Computed properties of Ge2Pb3C3Sn2 (P3m1)

This crystal was derived from Ge2Si3C3Sn2 (P3m1; itself made from SiC by substitution) by replacing Si by Pb.

How was it computed?
rev-vdW-DF2: plane-wave DFT (Quantum ESPRESSO), gave the structure
LDA: plane-wave DFT (GPAW), relaxed for itself

Computing times, on virtual CPUs of a shared server
Method | k-points | One run
rev-vdW-DF2 (Quantum ESPRESSO) | 10×10×2 | not given
LDA (GPAW) | 10×10×2 | 96 s on 4 CPUs
SCAN (GPAW) | 10×10×2 | 13 min on 8 CPUs
One run is the wall time to compute the 10-atom cell from scratch, at fixed geometry with those k-points, plus any analysis of its bands, orbitals and charges, which differs between methods.

An atom moved by 1.6 Å as the cell relaxed, so its bonds may not be those that it was built with. A machine-learned potential finds that this structure, once disturbed, distorts and gains at least 80 meV per atom. The density of states is a broadened average over interpolated bands, and can be 20% or more from the value at the Fermi level itself. The formation energy's elemental references include diamond-cubic C.

Where are the atoms?
data_Ge2Pb3C3Sn2
_symmetry_space_group_name_H-M 'P3m1'
_symmetry_Int_Tables_number 156
_cell_length_a 3.669
_cell_length_b 3.669
_cell_length_c 19.32
_cell_angle_alpha 90
_cell_angle_beta 90
_cell_angle_gamma 120
loop_
_atom_site_label
_atom_site_fract_x
_atom_site_fract_y
_atom_site_fract_z
C1 0.6667 0.3333 0.3968
C2 0 0 0.5596
C3 0.3333 0.6667 0.7224
Pb1 0 0 0.4382
Pb2 0.6667 0.3333 0.275
Pb3 0.3333 0.6667 0.5998
Ge1 0 0 0.8969
Ge2 0.3333 0.6667 0.1229
Sn1 0 0 0.757
Sn2 0.3333 0.6667 0.9813

What does the calculation predict?
Property | rev-vdW-DF2 | LDA
Formation energy (eV/atom) | 0.940 | n/a
Volume per atom (Å³) | 22.53 | 20.99
Density of states at E_F (states/eV per atom) | 0.23 | 0.22

It has no band gap in rev-vdW-DF2.

What is known of its stability?
In rev-vdW-DF2 it is unstable against its elements.